HfZr3Pd4Ge4 (Cm)

This crystal was modelled from ZrPdGe (Pnma) by relaxing it anew from a structure of space group P63mc, then replacing 25% of the Zr by Hf in an ordered pattern.

Structure relaxed by r2SCAN in a DFT program. Also run on that structure: the hybrid HSE06. Relaxed separately: PBEsol and the machine-learned potential PET-OMAD-S.

Computing times, on virtual CPUs of a shared Intel Xeon server
Method | k-points | One run
r2SCAN | 8×8×8 | 4.2 min on 4 CPUs
PBEsol | 8×8×8 | 4.9 min on 2 CPUs
HSE06 | 8×8×8 | 4.1 min on 16 CPUs
PET-OMAD-S | n/a | under 1 s on 1 CPU
One run is the wall time to compute the 12-atom cell from scratch, at fixed geometry with those k-points, plus any analysis of its bands, orbitals and charges, which differs between methods.

HSE06 tends to make a metal's bands too wide and its moments too large, so a GGA is often nearer to measurement. The density of states is a broadened average over interpolated bands, and can be 20% or more from the value at the Fermi level itself.

Method | Formation energy (eV/atom) | Volume per atom (Å³) | Bulk modulus (GPa) | Density of states within 0.4 eV of E_F (states/eV per atom)
r2SCAN | −0.853 | 17.68 | n/a | 0.25
HSE06 | n/a | n/a | n/a | 0.21
PBEsol | −0.866 | 17.22 | n/a | 0.29
PET-OMAD-S | −0.874 | 17.24 | 140 | n/a

It has no band gap in r2SCAN. It has none in HSE06 either.

At 0 K, PET-OMAD-S finds no imaginary vibration in a supercell of 24 atoms.

data_HfZr3Pd4Ge4
_symmetry_space_group_name_H-M 'Cm'
_symmetry_Int_Tables_number 8
_cell_length_a 15.271
_cell_length_b 4.285
_cell_length_c 7.419
_cell_angle_alpha 90
_cell_angle_beta 119.06
_cell_angle_gamma 90
loop_
_atom_site_label
_atom_site_fract_x
_atom_site_fract_y
_atom_site_fract_z
Ge1 0.3897 0 0.7237
Ge2 0.8894 0 0.2219
Ge3 0.6396 0 0.3068
Ge4 0.1392 0 0.8056
Hf1 0.0006 0 0.0002
Zr1 0.5007 0 0.501
Zr2 0.2504 0 0.2505
Zr3 0.751 0 0.751
Pd1 0.0884 0 0.4193
Pd2 0.5881 0 0.9239
Pd3 0.8397 0 0.5064
Pd4 0.3399 0 0.0065